Relaxed structures: Li2AgAsS4

In Li2AgAsS4, every As atom was replaced by P, Sb or Bi. Each began in the structure of Li2AgAsS4, and the atoms and the lattice relaxed within its symmetry.

Li2AgAsS4 (I-42m), relaxed in PBEsol+D3(BJ) (GPAW):
{"group": "I-42m", "cell": {"a": 5.508, "c": 10.333}, "sites": [["Ag", "2a", 0, 0, 0], ["As", "2b", 0, 0, 0.5], ["Li", "4d", 0, 0.5, 0.25], ["S", "8i", 0.2262, 0.2262, 0.6255]]}

Li2AgAsS4 (I-42m), relaxed in optPBE-vdW (VASP):
{"group": "I-42m", "cell": {"a": 5.726, "c": 10.44}, "sites": [["Ag", "2a", 0, 0, 0], ["As", "2b", 0, 0, 0.5], ["Li", "4d", 0, 0.5, 0.25], ["S", "8i", 0.2212, 0.2212, 0.6264]]}

Li2AgAsS4 (I-42m), relaxed in r2SCAN+D4 (our DFT code):
{"group": "I-42m", "cell": {"a": 5.636, "c": 10.316}, "sites": [["Ag", "2a", 0, 0, 0], ["As", "2b", 0, 0, 0.5], ["Li", "4d", 0, 0.5, 0.25], ["S", "8i", 0.2206, 0.2206, 0.6249]]}

Li2AgAsS4 (I-42m), relaxed in optB88-vdW (CP2K):
{"group": "I-42m", "cell": {"a": 5.705, "c": 10.314}, "sites": [["Ag", "2a", 0, 0, 0], ["As", "2b", 0, 0, 0.5], ["Li", "4d", 0, 0.5, 0.25], ["S", "8i", 0.2218, 0.2218, 0.6275]]}

Li2AgPS4 (I-42m), relaxed in PBEsol+D3(BJ) (GPAW):
{"group": "I-42m", "cell": {"a": 5.431, "c": 10.136}, "sites": [["Ag", "2a", 0, 0, 0], ["Li", "4d", 0, 0.5, 0.25], ["P", "2b", 0, 0, 0.5], ["S", "8i", 0.2148, 0.2148, 0.6205]]}

Li2AgPS4 (I-42m), relaxed in optPBE-vdW (VASP):
{"group": "I-42m", "cell": {"a": 5.658, "c": 10.148}, "sites": [["Ag", "2a", 0, 0, 0], ["Li", "4d", 0, 0.5, 0.25], ["P", "2b", 0, 0, 0.5], ["S", "8i", 0.209, 0.209, 0.6213]]}

Li2AgPS4 (I-42m), relaxed in optB88-vdW (CP2K):
{"group": "I-42m", "cell": {"a": 5.637, "c": 10.029}, "sites": [["Ag", "2a", 0, 0, 0], ["Li", "4d", 0, 0.5, 0.25], ["P", "2b", 0, 0, 0.5], ["S", "8i", 0.2094, 0.2094, 0.6222]]}

Li2AgSbS4 (I-42m), relaxed in PBEsol (our DFT code):
{"group": "I-42m", "cell": {"a": 5.663, "c": 10.838}, "sites": [["Ag", "2a", 0, 0, 0], ["Li", "4d", 0, 0.5, 0.25], ["S", "8i", 0.2385, 0.2385, 0.629], ["Sb", "2b", 0, 0, 0.5]]}

Li2AgSbS4 (I-42m), relaxed in PBEsol+D3(BJ) (GPAW):
{"group": "I-42m", "cell": {"a": 5.616, "c": 10.588}, "sites": [["Ag", "2a", 0, 0, 0], ["Li", "4d", 0, 0.5, 0.25], ["S", "8i", 0.2392, 0.2392, 0.6309], ["Sb", "2b", 0, 0, 0.5]]}

Li2AgSbS4 (I-42m), relaxed in optPBE-vdW (VASP):
{"group": "I-42m", "cell": {"a": 5.812, "c": 10.849}, "sites": [["Ag", "2a", 0, 0, 0], ["Li", "4d", 0, 0.5, 0.25], ["S", "8i", 0.2347, 0.2347, 0.6312], ["Sb", "2b", 0, 0, 0.5]]}

Li2AgSbS4 (I-42m), relaxed in optB88-vdW (CP2K):
{"group": "I-42m", "cell": {"a": 5.796, "c": 10.733}, "sites": [["Ag", "2a", 0, 0, 0], ["Li", "4d", 0, 0.5, 0.25], ["S", "8i", 0.2358, 0.2358, 0.6325], ["Sb", "2b", 0, 0, 0.5]]}

Li2AgBiS4 (I-42m), relaxed in PBEsol (our DFT code):
{"group": "I-42m", "cell": {"a": 5.726, "c": 10.921}, "sites": [["Ag", "2a", 0, 0, 0], ["Bi", "2b", 0, 0, 0.5], ["Li", "4d", 0, 0.5, 0.25], ["S", "8i", 0.25, 0.25, 0.6333]]}

Li2AgBiS4 (I-42m), relaxed in PBEsol+D3(BJ) (GPAW):
{"group": "I-42m", "cell": {"a": 5.694, "c": 10.622}, "sites": [["Ag", "2a", 0, 0, 0], ["Bi", "2b", 0, 0, 0.5], ["Li", "4d", 0, 0.5, 0.25], ["S", "8i", 0.2498, 0.2498, 0.1354]]}

Li2AgBiS4 (I-42m), relaxed in optPBE-vdW (VASP):
{"group": "I-42m", "cell": {"a": 5.856, "c": 11.025}, "sites": [["Ag", "2a", 0, 0, 0], ["Bi", "2b", 0, 0, 0.5], ["Li", "4d", 0, 0.5, 0.25], ["S", "8i", 0.2466, 0.2466, 0.6353]]}

Li2AgBiS4 (I-42m), relaxed in r2SCAN+D4 (our DFT code):
{"group": "I-42m", "cell": {"a": 5.779, "c": 10.869}, "sites": [["Ag", "2a", 0, 0, 0], ["Bi", "2b", 0, 0, 0.5], ["Li", "4d", 0, 0.5, 0.25], ["S", "8i", 0.2454, 0.2454, 0.6339]]}

Li2AgBiS4 (I-42m), relaxed in optB88-vdW (CP2K):
{"group": "I-42m", "cell": {"a": 5.844, "c": 10.901}, "sites": [["Ag", "2a", 0, 0, 0], ["Bi", "2b", 0, 0, 0.5], ["Li", "4d", 0, 0.5, 0.25], ["S", "8i", 0.2465, 0.2465, 0.6364]]}

Li2AgSbS4 (I-42m), held on the lattice of Li2AgAsS4, relaxed in r2SCAN (our DFT code):
{"group": "I-42m", "cell": {"a": 5.656, "c": 10.426}, "sites": [["Ag", "2a", 0, 0, 0], ["Li", "4d", 0, 0.5, 0.25], ["S", "8i", 0.2359, 0.2359, 0.6328], ["Sb", "2b", 0, 0, 0.5]]}

Li2AgSbS4 (I-42m), held on the lattice of Li2AgAsS4, relaxed in PBEsol (our DFT code):
{"group": "I-42m", "cell": {"a": 5.549, "c": 10.536}, "sites": [["Ag", "2a", 0, 0, 0], ["Li", "4d", 0, 0.5, 0.25], ["S", "8i", 0.2404, 0.2404, 0.6329], ["Sb", "2b", 0, 0, 0.5]]}

Li2AgSbS4 (I-42m), held on the lattice of Li2AgAsS4, relaxed in PBEsol+D3(BJ) (GPAW):
{"group": "I-42m", "cell": {"a": 5.508, "c": 10.333}, "sites": [["Ag", "2a", 0, 0, 0], ["Li", "4d", 0, 0.5, 0.25], ["S", "8i", 0.2409, 0.2409, 0.6343], ["Sb", "2b", 0, 0, 0.5]]}

Li2AgSbS4 (I-42m), held on the lattice of Li2AgAsS4, relaxed in optPBE-vdW (VASP):
{"group": "I-42m", "cell": {"a": 5.726, "c": 10.44}, "sites": [["Ag", "2a", 0, 0, 0], ["Li", "4d", 0, 0.5, 0.25], ["S", "8i", 0.2368, 0.2368, 0.635], ["Sb", "2b", 0, 0, 0.5]]}

Li2AgSbS4 (I-42m), held on the lattice of Li2AgAsS4, relaxed in optB88-vdW (CP2K):
{"group": "I-42m", "cell": {"a": 5.705, "c": 10.315}, "sites": [["Ag", "2a", 0, 0, 0], ["Li", "4d", 0, 0.5, 0.25], ["S", "8i", 0.2377, 0.2377, 0.6365], ["Sb", "2b", 0, 0, 0.5]]}
